Computed properties of BaAlZn2Ga2 (P-3m1)

BaAlZn2Ga2 was derived from BaMgZn2Ga2 (P-3m1) by replacing Mg by Al.

r2SCAN: meta-GGA DFT, gave the structure
HSE06: hybrid DFT, relaxed for itself

Computing times, on virtual CPUs of a shared Intel Xeon server
Method | k-points | One run
r2SCAN | 10×10×5 | 82 s on 1 CPU
r2SCAN+SOC | 10×10×5 | 3.4 min on 1 CPU
HSE06 | 8×8×4 | 92 s on 4 CPUs
One run is the wall time to compute the 6-atom cell from scratch, at fixed geometry with those k-points, plus any analysis of its bands, orbitals and charges, which differs between methods.

A machine-learned potential finds that this structure, once disturbed, distorts and gains at least 8 meV per atom. The plasma energy is the unscreened one, from the bands' slopes on the Fermi surface, which was sampled on a fine grid of its own, and not on the k-mesh. It is not the plasmon's energy, which is shifted by transitions between bands. Among metals that have been measured, Drude fits to optical data mostly come within 10% of such values for simple and noble metals. They are up to about 40% lower for transition metals and their compounds, and lower still for strongly correlated ones. The mean over directions is a root mean square, and can be far from the value in any one direction: here the values in the basal plane and along c differ by a factor of up to 1.9. The product ρλ of resistivity and mean free path follows from the Fermi surface alone, which was sampled on a fine grid of its own, and not on the k-mesh. It assumes one mean free path λ for all electrons, and gives neither ρ nor λ by itself. The smaller it is, the less resistivity a thin film's or wire's surfaces add. As a guide to real films it is rough: among metals that have been measured, fits to resistivity against thickness match it for some, and are larger for most, at times tenfold. The mean over directions is a harmonic one, and can be far from the value in any one direction: here the values in the basal plane and along c differ by a factor of up to 2.6. HSE06 tends to make a metal's bands too wide and its moments too large, so a GGA is often nearer to measurement.

Property | r2SCAN | HSE06
Formation energy (eV/atom) | −0.242 | −0.219
Volume per atom (Å³) | 21.45 | 22.02
Drude plasma energy (mean over directions), in eV | 5.67 | n/a
Resistivity times mean free path, ρλ (mean over directions), in 10⁻¹⁶ Ω m² | 13.6 | n/a

It has no band gap in r2SCAN. It has none in HSE06 either.

At 0 K, PBEsol in a DFT program finds it unstable against strain.

The crystal is trigonal (P-3m1). Its primitive cell in extended XYZ format, in Å:
6
Lattice="4.376 0 0 -2.188 3.7898 0 0 0 7.7593" pbc="T T T"
Al 0 0 3.88
Zn 0 2.527 2.576
Zn 2.188 1.263 5.183
Ga 0 2.527 5.443
Ga 2.188 1.263 2.316
Ba 0 0 0